Relaxed structures: NiCu2Al

Films of NiCu2Al with (100) faces were cut to different thicknesses. Each has the bulk's composition, and bare surfaces. Indices refer to the conventional cell of the ordered crystal (I4/mmm). On the tetragonal axes of the simpler crystal in which Al and Ni aren't told apart, (100) is of the type {110}. The in-plane lattice was held at the bulk's, and all atoms relaxed.

The (100) surface of NiCu2Al (I4/mmm), 3.5 Å film, relaxed in r2SCAN:
8
Lattice="7.5375 0 0 0 3.5164 0 0 0 14.7558" pbc="T T F"
Cu 1.935 0 6.515
Cu 5.602 0 6.515
Al 0 1.758 6.496
Ni 3.769 1.758 6.714
Ni 0 0 8.042
Cu 1.833 1.758 8.241
Cu 5.704 1.758 8.241
Al 3.769 0 8.26

The (100) surface of NiCu2Al (I4/mmm), 3.5 Å film, relaxed in PBEsol:
8
Lattice="7.5062 0 0 0 3.5117 0 0 0 14.7558" pbc="T T F"
Cu 1.936 0 6.515
Cu 5.571 0 6.515
Al 0 1.756 6.48
Ni 3.753 1.756 6.722
Ni 0 0 8.034
Cu 1.818 1.756 8.241
Cu 5.689 1.756 8.241
Al 3.753 0 8.276

The (100) surface of NiCu2Al (I4/mmm), 5.3 Å film, relaxed in r2SCAN:
12
Lattice="7.5375 0 0 0 3.5164 0 0 0 16.5117" pbc="T T F"
Cu 1.88 0 6.517
Cu 5.657 0 6.517
Al 0 1.758 6.541
Ni 3.769 1.758 6.616
Ni 0 0 8.256
Al 3.769 0 8.256
Cu 1.877 1.758 8.256
Cu 5.661 1.758 8.256
Ni 3.769 1.758 9.895
Cu 1.88 0 9.994
Cu 5.657 0 9.994
Al 0 1.758 9.971

The (100) surface of NiCu2Al (I4/mmm), 5.3 Å film, relaxed in PBEsol:
12
Lattice="7.5062 0 0 0 3.5117 0 0 0 16.5117" pbc="T T F"
Cu 1.876 0 6.52
Cu 5.63 0 6.52
Al 0 1.756 6.534
Ni 3.753 1.756 6.614
Ni 0 0 8.256
Al 3.753 0 8.256
Cu 1.866 1.756 8.256
Cu 5.64 1.756 8.256
Ni 3.753 1.756 9.898
Cu 1.876 0 9.992
Cu 5.63 0 9.992
Al 0 1.756 9.977

The (100) surface of NiCu2Al (I4/mmm), 7.0 Å film, relaxed in r2SCAN:
16
Lattice="7.5375 0 0 0 3.5164 0 0 0 18.2675" pbc="T T F"
Cu 1.892 0 6.509
Cu 5.645 0 6.509
Al 0 1.758 6.543
Ni 3.769 1.758 6.608
Ni 0 0 8.236
Al 3.769 0 8.247
Cu 1.882 1.758 8.256
Cu 5.656 1.758 8.256
Cu 1.887 0 10.011
Cu 5.651 0 10.011
Al 0 1.758 10.02
Ni 3.769 1.758 10.031
Ni 0 0 11.66
Al 3.769 0 11.724
Cu 1.877 1.758 11.758
Cu 5.661 1.758 11.758

The (100) surface of NiCu2Al (I4/mmm), 7.0 Å film, relaxed in PBEsol:
16
Lattice="7.5062 0 0 0 3.5117 0 0 0 18.2675" pbc="T T F"
Cu 1.889 0 6.513
Cu 5.617 0 6.513
Al 0 1.756 6.535
Ni 3.753 1.756 6.608
Ni 0 0 8.233
Al 3.753 0 8.252
Cu 1.873 1.756 8.259
Cu 5.633 1.756 8.259
Cu 1.88 0 10.009
Cu 5.626 0 10.009
Al 0 1.756 10.015
Ni 3.753 1.756 10.034
Ni 0 0 11.659
Al 3.753 0 11.733
Cu 1.864 1.756 11.755
Cu 5.642 1.756 11.755
